Relaxed structures: Mo3ReS7Te

One point defect at a time was put into Mo3ReS7Te: S vacancy (site 5 of 7); S vacancy (site 6 of 7); F interstitial. The perfect cell has 36 atoms. Its lattice was held, and the atoms relaxed.

Mo3ReS7Te (P3m1), relaxed in r2SCAN+D3(BJ):
{"group": "P3m1", "cell": {"a": 3.182, "c": 25.323}, "sites": [["Mo", "1b", "1/3", "2/3", 0.127], ["Mo", "1c", "2/3", "1/3", 0.3703], ["Mo", "1c", "2/3", "1/3", 0.8838], ["Re", "1b", "1/3", "2/3", 0.6105], ["S", "1b", "1/3", "2/3", 0.3091], ["S", "1b", "1/3", "2/3", 0.4315], ["S", "1b", "1/3", "2/3", 0.8225], ["S", "1b", "1/3", "2/3", 0.9451], ["S", "1c", "2/3", "1/3", 0.0658], ["S", "1c", "2/3", "1/3", 0.1882], ["S", "1c", "2/3", "1/3", 0.5529], ["Te", "1c", "2/3", "1/3", 0.6933]]}

A neutral S vacancy (site 5 of 7) in Mo3ReS7Te (P3m1), 36-atom cell, relaxed in r2SCAN+D3(BJ):
{"group": "P31m", "cell": {"a": 5.511, "c": 25.323}, "sites": [["Mo", "1a", 0, 0, 0.1265], ["Mo", "2b", "1/3", "2/3", 0.1264], ["Mo", "3c", 0, 0.6645, 0.8818], ["Mo", "3c", 0, 0.6667, 0.3709], ["Re", "1a", 0, 0, 0.6123], ["Re", "2b", "1/3", "2/3", 0.6126], ["S", "1a", 0, 0, 0.3097], ["S", "1a", 0, 0, 0.4321], ["S", "1a", 0, 0, 0.9403], ["S", "2b", "1/3", "2/3", 0.3097], ["S", "2b", "1/3", "2/3", 0.4321], ["S", "2b", "1/3", "2/3", 0.8204], ["S", "2b", "1/3", "2/3", 0.9434], ["S", "3c", 0, 0.6658, 0.5548], ["S", "3c", 0, 0.6666, 0.1876], ["S", "3c", 0, 0.6669, 0.0652], ["Te", "3c", 0, 0.6702, 0.6953]]}

A neutral S vacancy (site 5 of 7) in Mo3ReS7Te (P3m1), 36-atom cell, relaxed in rVV10:
{"group": "P31m", "cell": {"a": 5.596, "c": 25.519}, "sites": [["Mo", "1a", 0, 0, 0.1267], ["Mo", "2b", "1/3", "2/3", 0.1266], ["Mo", "3c", 0, 0.6635, 0.8825], ["Mo", "3c", 0, 0.6667, 0.3706], ["Re", "1a", 0, 0, 0.6116], ["Re", "2b", "1/3", "2/3", 0.6118], ["S", "1a", 0, 0, 0.309], ["S", "1a", 0, 0, 0.4322], ["S", "1a", 0, 0, 0.9412], ["S", "2b", "1/3", "2/3", 0.309], ["S", "2b", "1/3", "2/3", 0.4322], ["S", "2b", "1/3", "2/3", 0.8206], ["S", "2b", "1/3", "2/3", 0.9446], ["S", "3c", 0, 0.6661, 0.5535], ["S", "3c", 0, 0.6666, 0.1882], ["S", "3c", 0, 0.667, 0.065], ["Te", "3c", 0, 0.6693, 0.6958]]}

A neutral S vacancy (site 6 of 7) in Mo3ReS7Te (P3m1), 36-atom cell, relaxed in r2SCAN+D3(BJ):
{"group": "P31m", "cell": {"a": 5.511, "c": 25.323}, "sites": [["Mo", "1a", 0, 0, 0.1261], ["Mo", "2b", "1/3", "2/3", 0.126], ["Mo", "3c", 0, 0.6633, 0.8838], ["Mo", "3c", 0, 0.6667, 0.3701], ["Re", "1a", 0, 0, 0.6112], ["Re", "2b", "1/3", "2/3", 0.6113], ["S", "1a", 0, 0, 0.3089], ["S", "1a", 0, 0, 0.4313], ["S", "1a", 0, 0, 0.8257], ["S", "2b", "1/3", "2/3", 0.3089], ["S", "2b", "1/3", "2/3", 0.4313], ["S", "2b", "1/3", "2/3", 0.8222], ["S", "2b", "1/3", "2/3", 0.9452], ["S", "3c", 0, 0.6666, 0.1873], ["S", "3c", 0, 0.6667, 0.5536], ["S", "3c", 0, 0.667, 0.0649], ["Te", "3c", 0, 0.6667, 0.6939]]}

A neutral S vacancy (site 6 of 7) in Mo3ReS7Te (P3m1), 36-atom cell, relaxed in rVV10:
{"group": "P31m", "cell": {"a": 5.596, "c": 25.519}, "sites": [["Mo", "1a", 0, 0, 0.1262], ["Mo", "2b", "1/3", "2/3", 0.1261], ["Mo", "3c", 0, 0.6623, 0.8849], ["Mo", "3c", 0, 0.6667, 0.3697], ["Re", "1a", 0, 0, 0.6104], ["Re", "2b", "1/3", "2/3", 0.6105], ["S", "1a", 0, 0, 0.3081], ["S", "1a", 0, 0, 0.4313], ["S", "1a", 0, 0, 0.8266], ["S", "2b", "1/3", "2/3", 0.3081], ["S", "2b", "1/3", "2/3", 0.4313], ["S", "2b", "1/3", "2/3", 0.8227], ["S", "2b", "1/3", "2/3", 0.9467], ["S", "3c", 0, 0.6666, 0.1877], ["S", "3c", 0, 0.6666, 0.5522], ["S", "3c", 0, 0.6669, 0.0645], ["Te", "3c", 0, 0.6669, 0.6944]]}

A neutral F interstitial in Mo3ReS7Te (P3m1), 36-atom cell, relaxed in r2SCAN+D3(BJ):
{"group": "P31m", "cell": {"a": 5.511, "c": 25.323}, "sites": [["F", "1a", 0, 0, 0.7433], ["Mo", "3c", 0, 0.3326, 0.8902], ["Mo", "3c", 0, 0.3334, 0.369], ["Mo", "3c", 0, 0.6667, 0.1296], ["Re", "3c", 0, 0.6844, 0.6055], ["S", "3c", 0, 0.3333, 0.0684], ["S", "3c", 0, 0.3333, 0.1907], ["S", "3c", 0, 0.3445, 0.5476], ["S", "3c", 0, 0.6638, 0.8292], ["S", "3c", 0, 0.6661, 0.9513], ["S", "3c", 0, 0.6667, 0.3078], ["S", "3c", 0, 0.6669, 0.4301], ["Te", "3c", 0, 0.3549, 0.6856]]}

A neutral F interstitial in Mo3ReS7Te (P3m1), 36-atom cell, relaxed in rVV10:
{"group": "P31m", "cell": {"a": 5.596, "c": 25.519}, "sites": [["F", "1a", 0, 0, 0.7452], ["Mo", "3c", 0, 0.3325, 0.8905], ["Mo", "3c", 0, 0.3334, 0.3687], ["Mo", "3c", 0, "2/3", 0.1296], ["Re", "3c", 0, 0.6836, 0.605], ["S", "3c", 0, 0.3333, 0.0681], ["S", "3c", 0, "1/3", 0.191], ["S", "3c", 0, 0.3441, 0.5466], ["S", "3c", 0, 0.6633, 0.8291], ["S", "3c", 0, 0.666, 0.952], ["S", "3c", 0, 0.6667, 0.3072], ["S", "3c", 0, 0.667, 0.4302], ["Te", "3c", 0, 0.3532, 0.6862]]}
